Relaxed structures: MgZn2O3

In MgZn2O3, every Mg atom was replaced by Ca or Cd. Each began in the structure of MgZn2O3, and the atoms and the lattice relaxed within its symmetry.

MgZn2O3 (I-4m2), relaxed in AM05 (Quantum ESPRESSO):
{"group": "I-4m2", "cell": {"a": 3.246, "c": 13.544}, "sites": [["Mg", "2b", 0, 0, 0.5], ["O", "2c", 0, 0.5, 0.25], ["O", "4f", 0, 0.5, 0.5827], ["Zn", "4e", 0, 0, 0.1665]]}

CaZn2O3 (I-4m2), relaxed in PBEsol (VASP):
{"group": "I-4m2", "cell": {"a": 3.428, "c": 13.677}, "sites": [["Ca", "2b", 0, 0, 0.5], ["O", "2c", 0, 0.5, 0.25], ["O", "4f", 0, 0.5, 0.6006], ["Zn", "4e", 0, 0, 0.1761]]}

CaZn2O3 (I-4m2), relaxed in AM05 (Quantum ESPRESSO):
{"group": "I-4m2", "cell": {"a": 3.425, "c": 13.725}, "sites": [["Ca", "2b", 0, 0, 0.5], ["O", "2c", 0, 0.5, 0.25], ["O", "4f", 0, 0.5, 0.6004], ["Zn", "4e", 0, 0, 0.176]]}

CdZn2O3 (I-4m2), relaxed in r2SCAN (VASP):
{"group": "I-4m2", "cell": {"a": 3.326, "c": 14.377}, "sites": [["Cd", "2b", 0, 0, 0.5], ["O", "2c", 0, 0.5, 0.25], ["O", "4f", 0, 0.5, 0.5996], ["Zn", "4e", 0, 0, 0.1748]]}

CdZn2O3 (I-4m2), relaxed in AM05 (Quantum ESPRESSO):
{"group": "I-4m2", "cell": {"a": 3.321, "c": 14.372}, "sites": [["Cd", "2b", 0, 0, 0.5], ["O", "2c", 0, 0.5, 0.25], ["O", "4f", 0, 0.5, 0.5992], ["Zn", "4e", 0, 0, 0.1746]]}

CdZn2O3 (I-4m2), held on the lattice of MgZn2O3, relaxed in r2SCAN (VASP):
{"group": "I-4m2", "cell": {"a": 3.237, "c": 13.56}, "sites": [["Cd", "2b", 0, 0, 0.5], ["O", "2c", 0, 0.5, 0.25], ["O", "4f", 0, 0.5, 0.6008], ["Zn", "4e", 0, 0, 0.1754]]}

CdZn2O3 (I-4m2), held on the lattice of MgZn2O3, relaxed in AM05 (Quantum ESPRESSO):
{"group": "I-4m2", "cell": {"a": 3.246, "c": 13.542}, "sites": [["Cd", "2b", 0, 0, 0.5], ["O", "2c", 0, 0.5, 0.25], ["O", "4f", 0, 0.5, 0.6004], ["Zn", "4e", 0, 0, 0.1752]]}
